Crystal record: Zr4PbC2Se (P-6m2)

Zr4PbC2Se was built from Zr4SnC2Se (P-6m2) by replacing Sn by Pb.

Method
We optimised the atoms and lattice with plane-wave r2SCAN, keeping the symmetry. For comparison we relaxed it with PBEsol and the machine-learned potential MACE-MPA-0.

Computing times, on virtual CPUs of a shared Intel Xeon server
Method | k-points | One run
r2SCAN | 14×14×3 | 2.7 min on 2 CPUs
PBEsol | 14×14×3 | 8.1 min on 1 CPU
r2SCAN+rVV10 | 14×14×3 | 4.9 min on 1 CPU
HSE06 | 11×11×3 | 1.8 min on 8 CPUs
MACE-MPA-0 | n/a | under 1 s on 1 CPU
One run is the wall time to compute the 8-atom cell from scratch, at fixed geometry with those k-points, plus any analysis of its bands, orbitals and charges, which differs between methods.

The formation energy's elemental references include diamond-cubic C. The density of states is a broadened average over interpolated bands, and can be 20% or more from the value at the Fermi level itself.

Properties
Property | Method and value
Formation energy (eV/atom) | r2SCAN gives −1.128, PBEsol gives −1.050, MACE-MPA-0 gives −0.945
Volume per atom (Å³) | r2SCAN gives 17.61, PBEsol gives 17.08, MACE-MPA-0 gives 17.61
Bulk modulus (GPa) | r2SCAN gives 138, PBEsol gives 141, MACE-MPA-0 gives 128
Density of states at E_F (states/eV per atom) | r2SCAN gives 0.33, PBEsol gives 0.36
Shear modulus (GPa) | r2SCAN gives 89, PBEsol gives 92, MACE-MPA-0 gives 69
Debye temperature from elasticity (K) | r2SCAN gives 425, PBEsol gives 428, MACE-MPA-0 gives 376

It has no band gap in r2SCAN, and the states at the Fermi level are mainly Zr d. It has none in HSE06 either.

Stability
At 0 K, PBEsol finds no imaginary vibration at the zone centre.

Structure
The crystal is hexagonal (P-6m2). Its primitive cell in POSCAR format:
Zr4PbC2Se
1.0
-1.7223 -2.9831 0
3.4446 0 0
0 0 13.7119
C Se Zr Pb
2 1 4 1
Direct
0.6667 0.3333 0.2687
0.6667 0.3333 0.7313
0.3333 0.6667 0.5
0 0 0.3579
0 0 0.6421
0.3333 0.6667 0.1812
0.3333 0.6667 0.8188
0 0 0